Relaxed structures: Si2GeSn

Biaxial strain was applied to Si2GeSn in the (10-10) plane. Positive strain is tensile. The atoms and the rest of the lattice relaxed, so that the only stress is the imposed one.

Si2GeSn (P3m1), -1.2% biaxial strain in the (10-10) plane, relaxed in PBE (GPAW):
{"group": "Cm", "cell": {"a": 7.181, "b": 4.07, "c": 13.395, "beta": 90.01}, "sites": [["Ge", "2a", 0.0003, 0, 0.0909], ["Ge", "2a", 0.3314, 0, 0.8557], ["Si", "2a", 0.1685, 0.5, 0.1469], ["Si", "2a", 0.169, 0.5, 0.3234], ["Si", "2a", 0.3311, 0, 0.6742], ["Si", "2a", 0.4996, 0.5, 0.9109], ["Sn", "2a", 0.0002, 0, 0.604], ["Sn", "2a", 0.4999, 0.5, 0.3941]]}

Si2GeSn (P3m1), +1.2% biaxial strain in the (10-10) plane, relaxed in PBE (GPAW):
{"group": "Cm", "cell": {"a": 7.096, "b": 4.169, "c": 13.721, "beta": 90.06}, "sites": [["Ge", "2a", 0.0002, 0, 0.0904], ["Ge", "2a", 0.1649, 0.5, 0.855], ["Si", "2a", 0.1642, 0.5, 0.6747], ["Si", "2a", 0.335, 0, 0.1477], ["Si", "2a", 0.3359, 0, 0.3227], ["Si", "2a", 0.4997, 0.5, 0.9117], ["Sn", "2a", 0.0004, 0, 0.3942], ["Sn", "2a", 0.4997, 0.5, 0.6037]]}

Si2GeSn (P3m1), +2.4% biaxial strain in the (10-10) plane, relaxed in PBE (GPAW):
{"group": "Cm", "cell": {"a": 7.058, "b": 4.218, "c": 13.883, "beta": 90.07}, "sites": [["Ge", "2a", 0.0004, 0, 0.0901], ["Ge", "2a", 0.1633, 0.5, 0.8548], ["Si", "2a", 0.1623, 0.5, 0.675], ["Si", "2a", 0.3365, 0, 0.148], ["Si", "2a", 0.3378, 0, 0.3222], ["Si", "2a", 0.4994, 0.5, 0.912], ["Sn", "2a", 0.0002, 0, 0.394], ["Sn", "2a", 0.4999, 0.5, 0.6037]]}

Si2GeSn (P3m1), +2.4% biaxial strain in the (10-10) plane, other dimensions held, relaxed in PBE (GPAW):
{"group": "Cm", "cell": {"a": 7.135, "b": 4.218, "c": 13.883, "beta": 90.0}, "sites": [["Ge", "2a", 0.0002, 0, 0.0902], ["Ge", "2a", 0.1645, 0.5, 0.8548], ["Si", "2a", 0.1643, 0.5, 0.6748], ["Si", "2a", 0.3353, 0, 0.1479], ["Si", "2a", 0.3359, 0, 0.3225], ["Si", "2a", 0.4996, 0.5, 0.9119], ["Sn", "2a", 0.0006, 0, 0.6041], ["Sn", "2a", 0.4996, 0.5, 0.3938]]}
